Crystal record: Zn3PCl3 (Pm)

This crystal was built from Cd3PCl3 (Pm) by replacing Cd by Zn.

Structure relaxed by r2SCAN in a DFT program. Relaxed separately: the hybrid HSE06, PBEsol and the machine-learned potential PET-OMat-S.

Computing times, on virtual CPUs of a shared AMD EPYC server
Method | k-points | One run
r2SCAN | 4×6×4 | 53 s on 1 CPU
PBEsol | 4×6×4 | 31 s on 1 CPU
r2SCAN+SOC | 4×6×4 | 1.7 min on 1 CPU
RS-DDH | 2×4×2 | 42 s on 1 CPU
HSE06 | 3×4×3 | 66 s on 1 CPU
PET-OMat-S | n/a | under 1 s on 1 CPU
One run is the wall time to compute the 7-atom cell from scratch, at fixed geometry with those k-points, plus any analysis of its bands, orbitals and charges, which differs between methods. One run of RS-DDH leaves out the run for its permittivity. Semilocal runs correct the energies, forces and stresses of HSE06 for a coarse k-mesh, and a single run's time leaves them out.

The formation energy's elemental references include orthorhombic P. The HSE06 k-mesh is coarse, which can put its gap about 0.05 eV off.

Property | Method and value
Band gap (eV) | r2SCAN gives 2.14, HSE06 gives 2.68, PBEsol gives 1.59
Formation energy (eV/atom) | r2SCAN gives −0.992, HSE06 gives −0.953, PBEsol gives −0.817, PET-OMat-S gives −0.937
Volume per atom (Å³) | r2SCAN gives 24.11, HSE06 gives 24.96, PBEsol gives 23.75, PET-OMat-S gives 25.27
Mean static permittivity | r2SCAN gives 8.0, PBEsol gives 8.3
Bulk modulus (GPa) | HSE06 gives 29, PBEsol gives 29, PET-OMat-S gives 27
Harmonic-mean electron mass (m_e) | r2SCAN gives 0.305, HSE06 gives 0.294, PBEsol gives 0.274
Harmonic-mean hole mass (m_e) | r2SCAN gives 0.42, HSE06 gives 0.43, PBEsol gives 0.39
Long-wavelength refractive index | r2SCAN gives 2.00, PBEsol gives 2.10

In r2SCAN the gap is direct. The hybrid RS-DDH in a DFT program disagrees on the band gap, giving 3.45 eV.

At 0 K, r2SCAN finds no imaginary vibration at the zone centre.

The crystal is monoclinic (Pm). Its primitive cell in extended XYZ format, in Å:
7
Lattice="6.4297 0 0.1845 0 3.9429 0 -0.3937 0 6.6465" pbc="T T T"
P 1.858 0 6.338
Cl 5.395 0 2.158
Cl 5.063 1.971 5.669
Cl 2.448 1.971 3.048
Zn 6.031 0 6.751
Zn 3.131 0 1.778
Zn 2.572 1.971 5.485